Crystal record: NbAg3Au (Cm)

This crystal was modelled from NbAu4 (I4/m) by replacing 75% of the Au by Ag in an ordered pattern.

Method
Structure relaxed by r2SCAN in our DFT code. Relaxed separately: PBEsol (our DFT code), the machine-learned potential PET-OMat-S and vdW-DF2 (VASP).

Computing times, on virtual CPUs of a shared AMD EPYC server
Method | k-points | One run
r2SCAN (our DFT code) | 10×10×10 | 3.3 min on 1 CPU
PBEsol (our DFT code) | 10×10×10 | 1.8 min on 1 CPU
vdW-DF2 (VASP) | 10×10×10 | not given
r2SCAN+SOC (our DFT code) | 10×10×10 | 1.9 min on 4 CPUs
PET-OMat-S | n/a | under 1 s on 1 CPU
PBEsol+DMFT (w2dynamics) | 10×10×10 | not given
One run is the wall time to compute the 5-atom cell from scratch, at fixed geometry with those k-points, plus any analysis of its bands, orbitals and charges, which differs between methods. DMFT's k-points and times are for primitive cells, which can have fewer atoms, and one run covers its bands and all the iterations of its loop.

vdW-DF2 is the second nonlocal van der Waals functional, made for molecules. The density of states is a broadened average over interpolated bands, and can be 20% or more from the value at the Fermi level itself.

Structure
{"space_group": "Cm (No. 8)", "abc_angstrom": [8.935, 4.194, 6.367], "angles": [90, 133.52, 90], "sites": [["Nb", "2a", 0.9912, 0, 0.9838], ["Ag", "2a", 0.1992, 0, 0.5945], ["Ag", "2a", 0.7974, 0, 0.3986], ["Au", "2a", 0.6087, 0, 0.8174], ["Ag", "2a", 0.4036, 0, 0.2057]]}

Properties
Property | r2SCAN | PBEsol | PET-OMat-S | vdW-DF2
Formation energy (eV/atom) | 0.201 | 0.156 | 0.168 | 0.212
Volume per atom (Å³) | 17.30 | 16.78 | 17.76 | 19.68
Bulk modulus (GPa) | n/a | 153 | 120 | n/a
Density of states within 0.4 eV of E_F (states/eV per atom) | 0.74 | 0.79 | n/a | 0.91
Shear modulus (GPa) | n/a | 39 | 31 | n/a
Debye temperature from elasticity (K) | n/a | 235 | 210 | n/a

It has no band gap in r2SCAN, and the states at the Fermi level are mainly Nb d. Dynamical mean-field theory (PBEsol+DMFT in w2dynamics; U = 3 eV and J = 0.48 eV on Nb d) describes the paramagnet at 600 K. Such results depend on U and J. The paramagnet is a metal whose quasiparticles are damped, so its mass enhancement is rough. It has a mass enhancement of 1.4 and unscreened d moments of up to 0.7 μB.

Stability
At 0 K, r2SCAN finds no imaginary vibration at the zone centre. In r2SCAN it is unstable against its elements.